Relaxed structures: In7As2Sb5

One point defect at a time was put into In7As2Sb5: As-on-Sb antisite (site 3 of 5); Sb interstitial. The perfect cell has 42 atoms. Its lattice was held, and the atoms relaxed.

A neutral As-on-Sb antisite (site 3 of 5) in In7As2Sb5 (P1), 42-atom cell, relaxed in r2SCAN:
42
Lattice="4.1704 -0.001 -10.3258 -9.9024 -6.8212 0.0002 -9.9035 6.8228 0.0011" pbc="T T T"
In -5.737 -2.274 -10.273
In -5.642 2.386 -10.279
In -5.642 6.71 -10.279
As -0.491 -2.274 -9.168
As -10.435 -0.017 -9.215
As -0.532 2.29 -9.215
In -11.936 -2.274 -9.02
In -1.936 -0.003 -8.942
In -11.84 2.276 -8.942
Sb -6.85 -2.274 -7.681
Sb 3.067 -0.009 -7.707
Sb -6.837 2.282 -7.706
In -8.497 -4.549 -7.357
In -8.497 0.001 -7.356
In -8.472 4.548 -7.285
Sb -12.963 -2.273 -6.367
Sb -3.049 0.012 -6.328
Sb -12.952 2.263 -6.327
In -4.647 -2.274 -5.894
In -14.58 -0.01 -5.875
In -4.677 2.284 -5.875
As -9.431 -4.556 -4.84
As -9.432 0.01 -4.84
As -9.413 4.549 -4.767
In -10.843 -2.274 -4.479
In -0.946 -0.008 -4.435
In -10.85 2.282 -4.435
Sb -5.751 -2.274 -3.298
Sb -15.669 -0.006 -3.268
Sb -5.766 2.282 -3.269
In -7.418 -4.545 -3.096
In -7.419 -0.003 -3.096
In -7.444 4.548 -2.948
Sb -11.98 -2.273 -1.86
Sb -2.043 -0.021 -1.811
Sb -11.947 2.296 -1.811
In -3.685 -2.274 -1.331
In -13.565 0.016 -1.342
In -3.662 2.259 -1.342
Sb -8.307 -4.568 -0.403
Sb -8.308 0.022 -0.402
As -8.294 4.549 -0.393

A neutral As-on-Sb antisite (site 3 of 5) in In7As2Sb5 (P1), 42-atom cell, relaxed in PBEsol:
42
Lattice="4.1438 -0.0015 -10.2711 -9.8434 -6.7894 -0.0018 -9.845 6.7917 -0.0005" pbc="T T T"
In -5.705 -2.264 -10.218
In -5.608 2.374 -10.225
In -5.608 6.68 -10.224
As -10.377 -0.017 -9.167
As -0.533 2.28 -9.166
As -0.49 -2.264 -9.117
In -11.867 -2.263 -8.978
In -1.927 -0.003 -8.9
In -11.772 2.266 -8.901
Sb 3.048 -0.008 -7.665
Sb -6.797 2.271 -7.666
Sb -6.81 -2.263 -7.637
In -8.447 -4.528 -7.32
In -8.447 0.001 -7.32
In -8.42 4.527 -7.247
Sb -12.889 -2.262 -6.339
Sb -3.034 0.013 -6.298
Sb -12.878 2.251 -6.299
In -4.617 -2.264 -5.862
In -14.494 -0.01 -5.843
In -4.65 2.274 -5.842
As -9.38 -4.536 -4.818
As -9.38 0.01 -4.818
As -9.361 4.528 -4.744
In -10.781 -2.263 -4.459
In -0.944 -0.009 -4.413
In -10.788 2.272 -4.414
Sb -5.716 -2.263 -3.278
Sb -15.575 -0.005 -3.249
Sb -5.731 2.271 -3.248
In -7.374 -4.523 -3.086
In -7.375 -0.003 -3.086
In -7.398 4.527 -2.937
Sb -11.909 -2.262 -1.854
Sb -2.031 -0.021 -1.802
Sb -11.875 2.286 -1.803
In -3.661 -2.264 -1.322
In -13.481 0.016 -1.336
In -3.637 2.248 -1.334
Sb -8.26 -4.546 -0.406
Sb -8.26 0.021 -0.406
As -8.246 4.528 -0.395

A neutral Sb interstitial in In7As2Sb5 (P1), 42-atom cell, spin-polarized, relaxed in r2SCAN:
43
Lattice="4.1704 -0.001 -10.3258 -9.9024 -6.8212 0.0002 -9.9035 6.8228 0.0011" pbc="T T T"
In -5.773 -2.244 -10.283
In -5.732 2.305 -10.265
As -0.559 2.321 -9.28
As -0.522 -2.241 -9.169
As -10.496 0.101 -9.086
In -11.853 -2.217 -8.957
In -1.938 0.029 -8.972
In -11.894 2.368 -8.807
Sb 3.074 0.002 -7.865
Sb -6.885 -2.228 -7.686
Sb -6.815 2.31 -7.68
In -8.476 -4.535 -7.551
In -8.483 0.07 -7.356
In -8.458 4.576 -7.367
Sb -13.025 -2.181 -6.383
Sb -3.06 0.035 -6.382
Sb -13.017 2.326 -6.24
In -14.66 0.065 -5.965
In -4.694 -2.209 -5.906
In -4.627 2.316 -5.883
As -8.743 -5.597 -5.16
As -9.4 4.388 -4.86
As -9.401 0.156 -4.849
In -1.01 -0.316 -4.495
In -11.063 -1.803 -4.429
In -10.896 2.274 -4.394
Sb -10.133 -4.195 -3.446
Sb -5.765 -2.213 -3.309
Sb -15.574 -0.069 -3.284
Sb -5.754 2.259 -3.328
In -7.45 0.022 -3.063
In -7.396 4.525 -3.129
In -7.201 -4.586 -2.985
Sb -2.11 0.03 -1.875
Sb -12.014 2.344 -1.791
Sb -12.121 -2.062 -1.739
In -3.683 2.365 -1.403
In -3.719 -2.213 -1.314
In -13.672 0.157 -1.187
Sb -8.271 4.533 -0.458
Sb -8.332 0.021 -0.392
Sb -8.275 -4.504 -0.338
In -19.74 -0.014 -0.075

A neutral Sb interstitial in In7As2Sb5 (P1), 42-atom cell, spin-polarized, relaxed in PBEsol:
43
Lattice="4.1438 -0.0015 -10.2711 -9.8434 -6.7894 -0.0018 -9.845 6.7917 -0.0005" pbc="T T T"
In -5.75 -2.239 -10.236
In -5.702 2.295 -10.203
As -0.558 2.318 -9.227
As -0.524 -2.228 -9.12
As -10.434 0.097 -9.041
In -11.791 -2.204 -8.924
In -1.926 0.035 -8.942
In -11.822 2.356 -8.762
Sb 3.044 0.029 -7.811
Sb -6.849 -2.219 -7.649
Sb -6.781 2.314 -7.632
In -8.459 -4.494 -7.463
In -8.426 0.075 -7.323
In -8.409 4.574 -7.33
Sb -12.949 -2.172 -6.36
Sb -3.063 0.046 -6.373
Sb -12.94 2.313 -6.207
In -4.664 -2.199 -5.886
In -14.572 0.064 -5.933
In -4.608 2.315 -5.844
As -8.613 -5.658 -5.114
As -9.348 0.128 -4.831
As -9.363 4.376 -4.843
In -1.035 -0.302 -4.489
In -10.956 -1.883 -4.44
In -10.83 2.245 -4.371
Sb -10.075 -4.265 -3.364
Sb -5.711 -2.165 -3.295
Sb -15.488 -0.053 -3.269
Sb -5.73 2.269 -3.3
In -7.368 4.528 -3.122
In -7.14 -4.519 -2.976
In -7.412 0.04 -3.048
Sb -2.101 0.041 -1.867
Sb -12.035 -2.059 -1.769
Sb -11.94 2.327 -1.783
In -3.658 2.366 -1.393
In -3.689 -2.207 -1.303
In -13.587 0.148 -1.187
Sb -8.234 4.517 -0.462
Sb -8.292 0.019 -0.392
Sb -8.225 -4.475 -0.345
In -19.625 -0.003 -0.073
